Relaxed structures: In7P4Sb3

One point defect at a time was put into In7P4Sb3: P vacancy (site 3 of 4); In-on-P antisite (site 3 of 4); Sb-on-P antisite (site 4 of 4). The perfect cell has 28 atoms. Its lattice was held, and the atoms relaxed.

In7P4Sb3 (P1), relaxed in r2SCAN (our DFT code):
28
Lattice="0 -8.7463 0 9.5172 -2.1866 0.0227 -3.9837 4.3732 9.9006" pbc="T T T"
In 0.073 -4.373 0.141
In 0.073 0 0.141
Sb 5.031 -8.746 1.058
Sb 5.031 -4.373 1.058
In 3.336 -6.56 1.322
In 3.336 -2.186 1.322
P -0.944 -4.374 2.523
P -0.944 -0.001 2.523
In 7.197 -8.747 2.884
In 7.197 -4.373 2.884
Sb 2.474 -6.559 3.978
Sb 2.474 -2.186 3.978
In 0.806 -4.372 4.411
In 0.806 0.001 4.411
P 6.205 -4.373 5.265
P 6.205 0 5.265
In 4.821 -6.56 5.547
In 4.821 -2.186 5.547
P -0.175 -4.373 6.788
P -0.175 0 6.788
In -1.554 -2.186 7.141
In -1.554 2.187 7.141
Sb 3.609 -6.56 8.069
Sb 3.609 -2.187 8.069
In 1.9 -4.374 8.298
In 1.9 0 8.298
P -2.565 -2.187 9.54
P -2.565 2.187 9.54

In7P4Sb3 (P1), relaxed in PBEsol (our DFT code):
28
Lattice="0 -8.6983 0 9.4705 -2.1746 0.0224 -3.9644 4.3491 9.8479" pbc="T T T"
In 0.073 -4.349 0.143
In 0.073 0.001 0.143
Sb 5.011 -8.698 1.053
Sb 5.011 -4.349 1.053
In 3.309 -6.523 1.313
In 3.309 -2.174 1.313
P -0.936 -4.35 2.51
P -0.936 -0.001 2.51
In 7.168 -8.699 2.87
In 7.168 -4.35 2.87
Sb 2.466 -6.523 3.962
Sb 2.466 -2.174 3.962
In 0.797 -4.348 4.393
In 0.797 0.001 4.393
P 6.178 -4.349 5.234
P 6.178 0 5.234
In 4.807 -6.524 5.514
In 4.807 -2.174 5.514
P -0.181 -4.349 6.754
P -0.181 0 6.754
In -1.548 -2.174 7.104
In -1.548 2.175 7.104
Sb 3.594 -6.525 8.023
Sb 3.594 -2.176 8.023
In 1.885 -4.35 8.249
In 1.885 -0.001 8.249
P -2.56 -2.175 9.486
P -2.56 2.175 9.486

In7P4Sb3 (P1), relaxed in vdW-DF-cx (SIESTA):
28
Lattice="0 -8.7889 0 9.559 -2.1972 0.023 -4.001 4.3945 9.9472" pbc="T T T"
In 0.071 -4.395 0.143
In 0.071 0 0.143
Sb 5.057 -8.787 1.06
Sb 5.057 -4.392 1.06
In 3.346 -6.589 1.331
In 3.346 -2.195 1.331
P -0.947 -4.396 2.536
P -0.947 -0.002 2.536
In 7.228 -8.791 2.893
In 7.228 -4.396 2.893
Sb 2.486 -6.59 4
Sb 2.486 -2.195 4
In 0.81 -4.392 4.436
In 0.81 0.002 4.436
P 6.233 -4.397 5.287
P 6.233 -0.002 5.287
In 4.844 -6.594 5.57
In 4.844 -2.199 5.57
P -0.18 -4.395 6.824
P -0.18 -0.001 6.824
In -1.562 -2.198 7.177
In -1.562 2.196 7.177
Sb 3.631 -6.591 8.106
Sb 3.631 -2.197 8.106
In 1.912 -4.394 8.335
In 1.912 0.001 8.335
P -2.582 -2.198 9.584
P -2.582 2.197 9.584

A neutral P vacancy (site 3 of 4) in In7P4Sb3 (P1), 28-atom cell, relaxed in r2SCAN (our DFT code):
27
Lattice="0 -8.7463 0 9.5172 -2.1866 0.0227 -3.9837 4.3732 9.9006" pbc="T T T"
In 0.07 -0.01 0.191
Sb 5.15 -8.715 1.149
Sb 5.201 -4.416 1.205
In 3.403 -6.548 1.428
In 3.472 -2.205 1.449
P -0.88 0.004 2.582
In 7.439 -8.653 3.014
In 7.486 -4.47 3.04
Sb 2.311 -6.355 3.998
In 0.095 -4.383 4.023
Sb 2.303 -2.385 3.99
In 0.927 0.01 4.413
P 6.191 -4.366 5.302
P 6.103 0.004 5.265
In 4.733 -6.51 5.527
In 4.744 -2.222 5.468
P -0.207 -4.385 6.686
P -0.175 0.01 6.785
In -1.533 -2.202 7.137
In -1.591 2.202 7.104
Sb 3.506 -2.184 8.023
Sb 3.614 -6.561 8.098
In 1.826 -4.421 8.295
In 1.842 0.049 8.382
P -2.474 -2.226 9.579
In -3.727 0.002 9.588
P -2.444 2.217 9.588

A neutral P vacancy (site 3 of 4) in In7P4Sb3 (P1), 28-atom cell, relaxed in PBEsol (our DFT code):
27
Lattice="0 -8.6983 0 9.4705 -2.1746 0.0224 -3.9644 4.3491 9.8479" pbc="T T T"
In 0.085 -0.013 0.193
Sb 5.128 -8.667 1.146
Sb 5.185 -4.397 1.205
In 3.381 -6.512 1.429
In 3.454 -2.198 1.454
P -0.864 0.008 2.57
In 7.415 -8.596 2.985
In 7.464 -4.446 3.013
Sb 2.292 -6.291 3.991
In 0.053 -4.362 3.978
Sb 2.283 -2.403 3.989
In 0.939 0.01 4.39
P 6.076 0.009 5.224
P 6.172 -4.343 5.266
In 4.736 -2.209 5.432
In 4.716 -6.47 5.495
P -0.21 -4.363 6.635
P -0.178 0.012 6.741
In -1.525 -2.187 7.104
In -1.59 2.186 7.068
Sb 3.48 -2.17 7.969
Sb 3.602 -6.525 8.057
In 1.81 -4.4 8.24
In 1.825 0.053 8.334
P -2.463 -2.213 9.531
P -2.429 2.201 9.543
In -3.736 0.002 9.573

A neutral P vacancy (site 3 of 4) in In7P4Sb3 (P1), 28-atom cell, relaxed in vdW-DF-cx (SIESTA):
27
Lattice="0 -8.7889 0 9.559 -2.1972 0.023 -4.001 4.3945 9.9472" pbc="T T T"
In 0.087 -0.016 0.203
Sb 5.173 -8.762 1.14
Sb 5.229 -4.445 1.214
In 3.414 -6.587 1.445
In 3.489 -2.221 1.487
P -0.885 0.007 2.6
In 7.49 -8.66 2.977
In 7.545 -4.52 3.015
Sb 2.317 -6.355 4.033
In 0.068 -4.404 3.996
Sb 2.309 -2.422 4.048
In 0.952 0.015 4.428
P 6.24 -4.391 5.307
P 6.14 0.019 5.258
In 4.798 -2.228 5.485
In 4.758 -6.533 5.557
P -0.215 -4.411 6.692
P -0.185 0.015 6.805
In -1.616 2.207 7.146
In -1.541 -2.208 7.182
Sb 3.518 -2.189 8.044
Sb 3.641 -6.6 8.144
In 1.839 -4.447 8.309
In 1.84 0.052 8.416
P -2.495 -2.233 9.635
P -2.455 2.216 9.654
In -3.817 0 9.755

A neutral In-on-P antisite (site 3 of 4) in In7P4Sb3 (P1), 28-atom cell, relaxed in r2SCAN (our DFT code):
28
Lattice="0 -8.7463 0 9.5172 -2.1866 0.0227 -3.9837 4.3732 9.9006" pbc="T T T"
In 0.069 -8.72 0.086
Sb 5.006 -4.306 1.069
Sb 5.047 -8.743 1.174
In 3.342 -6.529 1.274
In 3.262 -2.154 1.26
In -0.867 -4.31 2.431
P -0.905 0.017 2.504
In 7.143 -4.236 2.933
In 7.214 -8.844 3.026
Sb 2.512 -6.613 3.95
Sb 2.401 -2.264 3.914
In 0.817 -0.033 4.405
In 0.849 -4.492 4.622
P 6.156 -4.338 5.299
P 6.15 -0.055 5.332
In 4.842 -6.565 5.541
In 4.719 -2.212 5.548
P -0.164 0.001 6.771
P -0.142 -4.385 6.913
In -1.523 -2.195 7.088
In -1.533 2.187 7.112
Sb 3.592 -6.549 8.049
Sb 3.55 -2.173 8.049
In 1.882 0.022 8.316
In 1.919 -4.371 8.426
P -2.567 2.238 9.44
P -2.513 -2.213 9.45
In -3.818 -0.002 9.849

A neutral In-on-P antisite (site 3 of 4) in In7P4Sb3 (P1), 28-atom cell, relaxed in PBEsol (our DFT code):
28
Lattice="0 -8.6983 0 9.4705 -2.1746 0.0224 -3.9644 4.3491 9.8479" pbc="T T T"
In 0.07 -8.671 0.087
Sb 4.993 -4.282 1.071
Sb 5.018 -8.704 1.182
In 3.234 -2.149 1.248
In 3.326 -6.491 1.264
In -0.858 -4.288 2.416
P -0.887 0.018 2.49
In 7.12 -4.203 2.923
In 7.188 -8.792 3.005
Sb 2.498 -6.565 3.928
Sb 2.392 -2.259 3.896
In 0.821 -0.032 4.388
In 0.83 -4.462 4.608
P 6.131 -4.315 5.271
P 6.121 -0.054 5.299
In 4.824 -6.528 5.501
In 4.704 -2.199 5.508
P -0.166 0.002 6.738
P -0.149 -4.36 6.892
In -1.515 -2.18 7.052
In -1.528 2.175 7.071
Sb 3.578 -6.515 7.999
Sb 3.525 -2.164 7.998
In 1.87 0.024 8.271
In 1.905 -4.354 8.391
P -2.506 -2.199 9.401
P -2.569 2.221 9.384
In -3.807 -0.005 9.783

A neutral In-on-P antisite (site 3 of 4) in In7P4Sb3 (P1), 28-atom cell, relaxed in vdW-DF-cx (SIESTA):
28
Lattice="0 -8.7889 0 9.559 -2.1972 0.023 -4.001 4.3945 9.9472" pbc="T T T"
In 0.069 -8.762 0.081
Sb 5.048 -4.326 1.082
Sb 5.068 -8.789 1.204
In 3.362 -6.553 1.274
In 3.274 -2.172 1.26
In -0.857 -4.329 2.443
P -0.888 0.018 2.514
In 7.192 -4.248 2.95
In 7.264 -8.88 3.037
Sb 2.402 -2.298 3.925
Sb 2.516 -6.633 3.959
In 0.843 -0.038 4.432
In 0.827 -4.521 4.67
P 6.187 -4.357 5.321
P 6.17 -0.055 5.352
In 4.86 -6.592 5.551
In 4.73 -2.224 5.555
P -0.164 0.005 6.804
P -0.153 -4.406 6.982
In -1.528 -2.197 7.121
In -1.548 2.195 7.143
Sb 3.614 -6.58 8.076
Sb 3.556 -2.185 8.073
In 1.894 0.029 8.357
In 1.933 -4.399 8.491
P -2.53 -2.22 9.493
P -2.593 2.24 9.481
In -3.854 -0.007 9.879

A neutral Sb-on-P antisite (site 4 of 4) in In7P4Sb3 (P1), 28-atom cell, relaxed in r2SCAN (our DFT code):
28
Lattice="0 -8.7463 0 9.5172 -2.1866 0.0227 -3.9837 4.3732 9.9006" pbc="T T T"
In 0.125 -4.359 0.125
In 0.112 -0.012 0.113
Sb 5.031 -4.366 1.04
Sb 4.988 -8.751 1.056
In 3.341 -6.544 1.334
In 3.339 -2.2 1.393
P -0.953 -4.349 2.457
P -0.903 -0.026 2.479
In 7.268 -8.758 2.691
In 7.184 -4.363 2.851
Sb 2.417 -6.524 3.963
Sb 2.405 -2.223 4.006
In 0.717 -4.383 4.391
In 0.802 0.01 4.414
Sb 6.188 -0.002 5.248
P 6.232 -4.372 5.253
In 4.713 -6.406 5.564
In 4.716 -2.341 5.572
P -0.16 -4.354 6.796
P -0.128 -0.02 6.807
In -1.544 -2.181 7.153
In -1.427 2.181 7.257
Sb 3.589 -6.527 8.105
Sb 3.619 -2.22 8.12
In 1.871 -4.356 8.329
In 1.948 -0.017 8.292
P -2.547 -2.186 9.541
P -2.515 2.187 9.581

A neutral Sb-on-P antisite (site 4 of 4) in In7P4Sb3 (P1), 28-atom cell, relaxed in PBEsol (our DFT code):
28
Lattice="0 -8.6983 0 9.4705 -2.1746 0.0224 -3.9644 4.3491 9.8479" pbc="T T T"
In 0.129 -4.335 0.13
In 0.114 -0.011 0.115
Sb 5.012 -4.34 1.031
Sb 4.964 -8.705 1.052
In 3.318 -6.505 1.323
In 3.313 -2.191 1.389
P -0.949 -4.325 2.443
P -0.894 -0.027 2.466
In 7.239 -8.712 2.671
In 7.153 -4.337 2.834
Sb 2.408 -6.485 3.943
Sb 2.392 -2.214 3.992
In 0.702 -4.362 4.372
In 0.794 0.012 4.394
P 6.209 -4.347 5.222
Sb 6.162 -0.001 5.217
In 4.696 -6.366 5.533
In 4.698 -2.331 5.541
P -0.167 -4.331 6.761
P -0.131 -0.02 6.771
In -1.539 -2.167 7.116
In -1.42 2.167 7.222
Sb 3.574 -6.489 8.062
Sb 3.607 -2.211 8.079
In 1.938 -0.018 8.239
In 1.854 -4.332 8.281
P -2.54 -2.174 9.487
P -2.507 2.175 9.528

A neutral Sb-on-P antisite (site 4 of 4) in In7P4Sb3 (P1), 28-atom cell, relaxed in vdW-DF-cx (SIESTA):
28
Lattice="0 -8.7889 0 9.559 -2.1972 0.023 -4.001 4.3945 9.9472" pbc="T T T"
In 0.129 -4.38 0.131
In 0.112 -0.014 0.113
Sb 5.056 -4.385 1.035
Sb 5.008 -8.796 1.061
In 3.355 -6.572 1.343
In 3.347 -2.214 1.409
P -0.962 -4.369 2.469
P -0.905 -0.028 2.491
In 7.297 -8.804 2.698
In 7.21 -4.381 2.856
Sb 2.429 -6.554 3.983
Sb 2.414 -2.237 4.033
In 0.714 -4.407 4.413
In 0.806 0.01 4.436
P 6.265 -4.392 5.275
Sb 6.219 0 5.27
In 4.736 -6.437 5.589
In 4.74 -2.348 5.599
P -0.166 -4.376 6.83
P -0.13 -0.022 6.84
In -1.554 -2.191 7.19
In -1.434 2.188 7.29
Sb 3.609 -6.554 8.144
Sb 3.645 -2.233 8.162
In 1.966 -0.017 8.323
In 1.879 -4.375 8.369
P -2.562 -2.198 9.587
P -2.528 2.197 9.624
